Relaxed structures: Y3Cu2Al

One point defect at a time was put into Y3Cu2Al: Al vacancy; Cu-on-Al antisite; Y vacancy (14-fold site). The perfect cell has 24 atoms. Its lattice was held, and the atoms relaxed.

Y3Cu2Al (P4/mmm), relaxed in PBEsol:
{"group": "P4/mmm", "cell": {"a": 3.444, "c": 10.616}, "sites": [["Al", "1d", 0.5, 0.5, 0.5], ["Cu", "2h", 0.5, 0.5, 0.1648], ["Y", "1a", 0, 0, 0], ["Y", "2g", 0, 0, 0.3218]]}

A neutral Al vacancy in Y3Cu2Al (P4/mmm), 24-atom cell, relaxed in r2SCAN:
{"group": "I4/mmm", "cell": {"a": 6.973, "c": 21.438}, "sites": [["Al", "2a", 0, 0, 0], ["Al", "4c", 0, 0.5, 0], ["Cu", "4e", 0, 0, 0.1667], ["Cu", "4e", 0, 0, 0.3307], ["Cu", "8g", 0, 0.5, 0.1659], ["Y", "8f", 0.25, 0.25, 0.25], ["Y", "16m", 0.2464, 0.2464, 0.4125]]}

A neutral Al vacancy in Y3Cu2Al (P4/mmm), 24-atom cell, relaxed in PBEsol:
{"group": "I4/mmm", "cell": {"a": 6.887, "c": 21.231}, "sites": [["Al", "2a", 0, 0, 0], ["Al", "4c", 0, 0.5, 0], ["Cu", "4e", 0, 0, 0.1666], ["Cu", "4e", 0, 0, 0.3298], ["Cu", "8g", 0, 0.5, 0.166], ["Y", "8f", 0.25, 0.25, 0.25], ["Y", "16m", 0.2465, 0.2465, 0.4129]]}

A neutral Cu-on-Al antisite in Y3Cu2Al (P4/mmm), 24-atom cell, relaxed in r2SCAN:
{"group": "I4/mmm", "cell": {"a": 6.973, "c": 21.438}, "sites": [["Al", "2a", 0, 0, 0], ["Al", "4c", 0, 0.5, 0], ["Cu", "2b", 0, 0, 0.5], ["Cu", "4e", 0, 0, 0.1663], ["Cu", "4e", 0, 0, 0.3314], ["Cu", "8g", 0, 0.5, 0.1662], ["Y", "8f", 0.25, 0.25, 0.25], ["Y", "16m", 0.2463, 0.2463, 0.4121]]}

A neutral Cu-on-Al antisite in Y3Cu2Al (P4/mmm), 24-atom cell, relaxed in PBEsol:
{"group": "I4/mmm", "cell": {"a": 6.887, "c": 21.231}, "sites": [["Al", "2a", 0, 0, 0], ["Al", "4c", 0, 0.5, 0], ["Cu", "2b", 0, 0, 0.5], ["Cu", "4e", 0, 0, 0.1666], ["Cu", "4e", 0, 0, 0.3307], ["Cu", "8g", 0, 0.5, 0.1664], ["Y", "8f", 0.25, 0.25, 0.25], ["Y", "16m", 0.2468, 0.2468, 0.4125]]}

A neutral Y vacancy (14-fold site) in Y3Cu2Al (P4/mmm), 24-atom cell, relaxed in r2SCAN:
{"group": "I4mm", "cell": {"a": 6.973, "c": 21.438}, "sites": [["Al", "8c", 0.2048, 0.2048, 0.2426], ["Cu", "8c", 0.215, 0.215, 0.9203], ["Cu", "8c", 0.2164, 0.2164, 0.5828], ["Y", "2a", 0, 0, 0.0282], ["Y", "2a", 0, 0, 0.3547], ["Y", "2a", 0, 0, 0.5036], ["Y", "2a", 0, 0, 0.6763], ["Y", "2a", 0, 0, 0.8344], ["Y", "4b", 0, 0.5, 0.1537], ["Y", "4b", 0, 0.5, 0.3317], ["Y", "4b", 0, 0.5, 0.4943]]}

A neutral Y vacancy (14-fold site) in Y3Cu2Al (P4/mmm), 24-atom cell, relaxed in PBEsol:
{"group": "I4mm", "cell": {"a": 6.887, "c": 21.231}, "sites": [["Al", "8c", 0.2065, 0.2065, 0.2425], ["Cu", "8c", 0.2134, 0.2134, 0.9207], ["Cu", "8c", 0.2161, 0.2161, 0.5825], ["Y", "2a", 0, 0, 0.0303], ["Y", "2a", 0, 0, 0.3539], ["Y", "2a", 0, 0, 0.5015], ["Y", "2a", 0, 0, 0.6757], ["Y", "2a", 0, 0, 0.8326], ["Y", "4b", 0, 0.5, 0.1537], ["Y", "4b", 0, 0.5, 0.3324], ["Y", "4b", 0, 0.5, 0.495]]}
